Ga2SeTe2 (P-6m2)

This crystal was built from Sc2SeTe2 (P-6m2; itself a randomly generated crystal) by replacing Sc by Ga.

Structure relaxed by PBE in the program VASP. Also run on that structure: r2SCAN (GPAW). Relaxed separately: the machine-learned potential PET-OMat-S.

Computing times, on virtual CPUs of a shared server
Method | k-points | One run
PBE (VASP) | 9×9×4 | not given
r2SCAN (GPAW) | 9×9×4 | 2 min on 2 CPUs
HSE06 (VASP) | 5×5×2 | not given
PET-OMat-S | n/a | under 1 s on 1 CPU
One run is the wall time to compute the 5-atom cell from scratch, at fixed geometry with those k-points, plus any analysis of its bands, orbitals and charges, which differs between methods.

A machine-learned potential finds that this structure, once disturbed, distorts and gains at least 249 meV per atom. The density of states is a broadened average over interpolated bands, and can be 20% or more from the value at the Fermi level itself.

data_Ga2SeTe2
_symmetry_space_group_name_H-M 'P-6m2'
_symmetry_Int_Tables_number 187
_cell_length_a 4.312
_cell_length_b 4.312
_cell_length_c 9.035
_cell_angle_alpha 90
_cell_angle_beta 90
_cell_angle_gamma 120
loop_
_atom_site_label
_atom_site_fract_x
_atom_site_fract_y
_atom_site_fract_z
Ga1 0.6667 0.3333 0.5
Ga2 0.3333 0.6667 0
Se1 0 0 0.5
Te1 0.6667 0.3333 0.185

Formation energy (eV/atom): PBE gives −0.059, PET-OMat-S gives −0.069
Volume per atom (Å³): PBE gives 29.09, PET-OMat-S gives 29.15
Density of states at E_F (states/eV per atom): PBE gives 0.43, r2SCAN gives 0.34
Highest phonon at Γ (cm⁻¹): PBE gives 221, PET-OMat-S gives 224

It has no band gap in PBE.

A sample of this composition has been made, with a cell that fits F-43m (Abdul-Jabbar et al., 2015).

At 0 K, PBE finds it unstable, with imaginary vibration at the zone centre (down to 88i cm⁻¹).